Crystal record: ZnCdPb2O4 (P4mm)

This crystal was built from MgCdSn2O4 (P4mm; itself made from SnO by substitution) by replacing Sn by Cu, then replacing Cu by Pb, then replacing Mg by Zn.

r2SCAN+rVV10: meta-GGA DFT (VASP), gave the structure
HSE06: hybrid DFT (VASP), at the r2SCAN+rVV10 geometry
rev-vdW-DF2: plane-wave DFT (VASP), relaxed for itself
TPSS: meta-GGA DFT (VASP), at the r2SCAN+rVV10 geometry

Computing times, on virtual CPUs of a shared AMD EPYC server
Method | k-points | One run
r2SCAN+rVV10 (VASP) | 9×9×5 | 4.1 min on 8 CPUs
rev-vdW-DF2 (VASP) | 9×9×5 | 2.6 min on 2 CPUs
TPSS (VASP) | 9×9×5 | 6.4 min on 2 CPUs
HSE06 (VASP) | 5×5×3 | 4.6 min on 16 CPUs
One run is the wall time to compute the 8-atom cell from scratch, at fixed geometry with those k-points, plus any analysis of its bands, orbitals and charges, which differs between methods.

A machine-learned potential finds that this structure, once disturbed, distorts and gains at least 118 meV per atom. Spin-orbit coupling is left out of the properties listed below, though the crystal holds Pb.

Property | Method and value
Band gap (eV) | r2SCAN+rVV10 gives 1.37, HSE06 gives 2.15, rev-vdW-DF2 gives 0.98, TPSS gives 1.07
Formation energy (eV/atom) | r2SCAN+rVV10 gives −1.210, rev-vdW-DF2 gives −1.131
Volume per atom (Å³) | r2SCAN+rVV10 gives 15.91, rev-vdW-DF2 gives 16.48
Harmonic-mean electron mass (m_e) | r2SCAN+rVV10 gives 0.392

In r2SCAN+rVV10 the gap is indirect; the valence edge is mainly O p.

The crystal is tetragonal (P4mm). Its primitive cell in fractional coordinates:
a, b, c = 3.993, 3.993, 7.984 Å; α, β, γ = 90°, 90°, 90°
O 0.5 0 0.0677
O 0 0.5 0.0677
O 0.5 0 0.4554
O 0 0.5 0.4554
Zn 0 0 0.1182
Cd 0.5 0.5 0.334
Pb 0 0 0.5953
Pb 0.5 0.5 0.9063

Zn has 4 O at 2.04 Å; Cd has 4 O at 2.22 Å; Pb has 4 O at 2.29 to 2.38 Å.